Crystal record: Cu2NiSe3 (P-6m2)

This crystal was modelled from Cu2CoSe3 (P-6m2; itself made from CuSe by substitution) by replacing Co by Ni.

The geometry is from PBE (420 eV cutoff) under symmetry constraints. Single-point runs followed with the hybrid HSE06 and r2SCAN. Values from the machine-learned potential MACE-MPA-0 follow a separate relaxation.

Computing times, on virtual CPUs of a shared Intel Xeon (Granite Rapids) server
Method | k-points | One run
PBE | 9×9×2 | 2 min on 6 CPUs
r2SCAN | 9×9×2 | 6.4 min on 2 CPUs
HSE06 | 5×5×1 | 5.9 min on 8 CPUs
MACE-MPA-0 | n/a | under 1 s on 1 CPU
One run is the wall time to compute the 12-atom cell from scratch, at fixed geometry with those k-points, plus any analysis of its bands, orbitals and charges, which differs between methods.

A machine-learned potential finds that this structure, once disturbed, distorts and gains at least 43 meV per atom. The density of states is a broadened average over interpolated bands, and can be 20% or more from the value at the Fermi level itself. The spins were started parallel, and another order may lie lower.

data_Cu2NiSe3
_symmetry_space_group_name_H-M 'P-6m2'
_symmetry_Int_Tables_number 187
_cell_length_a 3.987
_cell_length_b 3.987
_cell_length_c 17.367
_cell_angle_alpha 90
_cell_angle_beta 90
_cell_angle_gamma 120
loop_
_atom_site_label
_atom_site_fract_x
_atom_site_fract_y
_atom_site_fract_z
Ni1 0.6667 0.3333 0.3626
Cu1 0.6667 0.3333 0
Cu2 0.3333 0.6667 0.5
Cu3 0.3333 0.6667 0.1435
Se1 0.6667 0.3333 0.5
Se2 0.3333 0.6667 0
Se3 0 0 0.3257
Se4 0 0 0.183

At 0 K, MACE-MPA-0 finds it unstable, with imaginary vibration at the zone centre (down to 97i cm⁻¹).

Property | Method and value
Formation energy (eV/atom) | PBE gives −0.088, MACE-MPA-0 gives −0.103
Spin moment per atom (μB) | PBE gives 0.10, HSE06 gives 0.25, r2SCAN gives 0.19
Volume per atom (Å³) | PBE gives 19.93, MACE-MPA-0 gives 19.65
Density of states within 0.4 eV of E_F (states/eV per atom) | PBE gives 0.67, r2SCAN gives 0.58

It has no band gap in PBE, and the states at the Fermi level are mainly Se p and Ni d.